Magnetic moments of BaSr2V3O9 (C2221)

The starting structure is that of BaTiO3 (C2221), with Ti replaced by V, and the Ba on one of its sites replaced by Sr.

Method
VASP relaxed the atoms and the lattice in PBE+U, with PBE PAW potentials (O, V_pv, Sr_sv, Ba_sv_GW), a 520 eV cutoff, Gaussian smearing of 0.05 eV, U = 3.25 eV on V d and 5×5×2 k-points along the computed cell's own vectors. r2SCAN was run once at that geometry, with no U, from the same starting spins. The spins are collinear and spin–orbit coupling is left out, so no moment has an orbital part. An atom's moment is the part within a sphere round it, so the atoms' moments needn't add up to the cell's. In a test, such moments on V to Ni lay typically 0.2 to 0.4 μB from measured ordered moments. In a test, a search of spin orders like the one below ended with antiparallel spins for three in four known antiferromagnets, and with parallel ones for seven in eight ferromagnets.

Computing times, on virtual CPUs of a shared server
Method | k-points | Work | Runs | Total CPU time
PBE+U (VASP) | 5×5×2 | 1 cell of 30 atoms, relaxed | 4 | 5.2 h
r2SCAN (VASP) | 5×5×2 | 1 cell of 30 atoms, fixed geometry | 1 | 1.9 h
A total includes any relaxation, mostly from another method's geometry, and further runs for band edges, spin states, other properties or references, whose cells and meshes can differ.

The PBE+U formation energy is against the pure elements, each relaxed by the same method but with no U on V. It includes the fitted corrections of Wang et al. (2021) that the Materials Project uses: −0.687 eV for each O and −1.700 eV for each V. In a test on known compounds, such values lay typically 0.05 eV per atom from measured enthalpies, and over 0.18 in one case of ten. It doesn't show whether the crystal is stable against other compounds.

Structure
The crystal is orthorhombic, C2221 (No. 20), with a = 5.682 Å, b = 9.717 Å, c = 13.867 Å. These and the sites are of the conventional cell, and the computed one has 30 atoms.

Element | Site | Position | Spin moment in PBE+U (μB) | Spin moment in r2SCAN (μB)
O | 8c | 0.0243, 0.1545, 0.0810 | −0.04 | −0.04
O | 8c | 0.2619, 0.4108, 0.0780 | 0.01 | 0.00
O | 8c | 0.2266, 0.2547, 0.2479 | −0.02 | −0.02
O | 8c | 0.2318, 0.4050, 0.4199 | −0.04 | −0.05
O | 4b | 0, 0.4864, 1/4 | −0.01 | 0.00
V | 8c | 0.0067, 0.3325, 0.1537 | 1.00 | 0.95
V | 4a | 0.0004, 0, 0 | 1.06 | 1.14
Sr | 8c | 0.0029, 0.6651, 0.0977 | 0.00 | 0.00
Ba | 4b | 0, 0.0035, 3/4 | 0.00 | 0.00

Results
Property | Method and value
Net spin moment of the 30-atom cell | PBE+U gives 6.00 μB, r2SCAN gives 6.00 μB
Formation energy | PBE+U gives −2.903 eV/atom
Volume | PBE+U gives 12.76 Å³ per atom

In PBE+U the state given has parallel spins, and a gap at the computed k-points. Its spins started with sizes of 3 μB on V. The crystal was first relaxed from a start with parallel spins, and two other patterns of signs were then tried at that geometry. The first state is the one given. The nearest other had antiparallel spins that don't cancel, with a net moment of 4.00 μB for this cell, and lay 9 meV per atom of V above it. So small a difference leaves the true order open. The relaxation kept the symmetry of the atoms and their starting spins. Any distortions of under 0.02 Å were then averaged out.